Orthorhombic InAlS2 from first principles

This crystal was modelled from InAlS2 (I4/mcm) by relaxing it anew from a structure of space group Ima2.

VASP relaxed the cell in r2SCAN+rVV10, with PBE PAW potentials (Al, S, In_d), a 450 eV cutoff, Gaussian smearing of 0.1 eV. That geometry also served for the hybrid HSE06 (VASP).

Computing times, on virtual CPUs of a shared AMD EPYC server
Method | k-points | One run
r2SCAN+rVV10 (VASP) | 8×8×8 | 4.3 min on 8 CPUs
OFR2 (VASP) | 8×8×8 | 2.6 min on 4 CPUs
HSE06 (VASP) | 8×8×8 | 1.9 h on 16 CPUs
One run is the wall time to compute the 8-atom cell from scratch, at fixed geometry with those k-points, plus any analysis of its bands, orbitals and charges, which differs between methods. HSE06 (VASP) takes its exact exchange from every second k-point along each axis.

The formation energy's elemental references include the S8 molecule.

The crystal is orthorhombic (Ima2). Its primitive cell in extended XYZ format, in Å:
8
Lattice="-3.411 4.5264 3.0307 3.411 -4.5264 3.0307 3.411 4.5264 -3.0307" pbc="T T T"
Al 1.705 3.346 -0.343
Al 1.705 1.18 2.688
S 0 0 1.773
S 3.411 0 1.773
S 1.705 3.277 1.874
S -1.705 5.776 1.874
In -1.705 3.063 3.048
In 5.116 1.464 0.018

Al has 4 S at 2.22 to 2.27 Å; In has 3 S at 2.85 to 2.96 Å.

In r2SCAN+rVV10 another structure, of space group I4/mcm, lies 75 meV/atom lower.

Property | r2SCAN+rVV10 | HSE06
Band gap (eV) | 1.28 | 1.58
Formation energy (eV/atom) | −0.986 | n/a
Volume per atom (Å³) | 23.40 | n/a
Harmonic-mean electron mass (m_e) | 0.342 | n/a
Harmonic-mean hole mass (m_e) | 0.53 | n/a

In r2SCAN+rVV10 the gap is indirect; the valence edge is mainly In s and S p; the conduction edge is mainly In p.